Trigonal MoSn2Se3Te3 from first principles

MoSn2Se3Te3 was modelled from MoPt2Se3Te3 (P3m1; itself made from PtSe2 by substitution) by replacing Pt by Sn.

Method
r2SCAN+rVV10: meta-GGA DFT (VASP), gave the structure
HSE06: hybrid DFT (VASP), at the r2SCAN+rVV10 geometry
rev-vdW-DF2: plane-wave DFT (VASP), relaxed for itself
LDA+SOC: plane-wave DFT (GPAW), at the r2SCAN+rVV10 geometry

Computing times, on virtual CPUs of a shared Intel Xeon server
Method | k-points | One run
r2SCAN+rVV10 (VASP) | 10×10×2 | not given
rev-vdW-DF2 (VASP) | 10×10×2 | not given
LDA+SOC (GPAW) | 10×10×2 | 4.2 min on 2 CPUs
SCAN+rVV10 (VASP) | 10×10×2 | not given
HSE06 (VASP) | 10×10×2 | not given
PBEsol+DMFT (w2dynamics) | 10×10×2 | not given
One run is the wall time to compute the 9-atom cell from scratch, at fixed geometry with those k-points, plus any analysis of its bands, orbitals and charges, which differs between methods. HSE06 (VASP) takes its exact exchange from every second k-point along each axis. DMFT's k-points and times are for primitive cells, which can have fewer atoms, and one run covers its bands and all the iterations of its loop.

A machine-learned potential finds that this structure, once disturbed, distorts and gains at least 58 meV per atom. HSE06 tends to make a metal's bands too wide and its moments too large, so a GGA is often nearer to measurement. The density of states is a broadened average over interpolated bands, and can be 20% or more from the value at the Fermi level itself.

Structure
Trigonal, P3m1 (No. 156), with a = 3.799 Å, c = 19.532 Å
Se 1c (2/3, 1/3, 0.5852), 1c (2/3, 1/3, 0.9053), 1b (1/3, 2/3, 0.7485)
Mo 1a (0, 0, 0.3413)
Te 1c (2/3, 1/3, 0.2541), 1b (1/3, 2/3, 0.0835), 1b (1/3, 2/3, 0.4284)
Sn 1a (0, 0, 0.9865), 1a (0, 0, 0.6672)

Properties
Property | Method and value
Formation energy (eV/atom) | r2SCAN+rVV10 gives −0.229, rev-vdW-DF2 gives −0.166
Volume per atom (Å³) | r2SCAN+rVV10 gives 27.12, rev-vdW-DF2 gives 26.70
Density of states at E_F (states/eV per atom) | r2SCAN+rVV10 gives 0.28, HSE06 gives 0.16, rev-vdW-DF2 gives 0.39, LDA+SOC gives 0.35

It has no band gap in r2SCAN+rVV10, and the states at the Fermi level are mainly Mo d and Te p. It has none in HSE06 either. Dynamical mean-field theory (PBEsol+DMFT in w2dynamics; U = 3.2 eV and J = 0.53 eV on Mo d; a static U of 3 eV on Se p and 2 eV on Te p) describes the paramagnet at 600 K. Such results depend on U and J, and some true Mott insulators stay metals. The paramagnet is a Fermi liquid. It has a mass enhancement of 1.3 and no large unscreened d moment.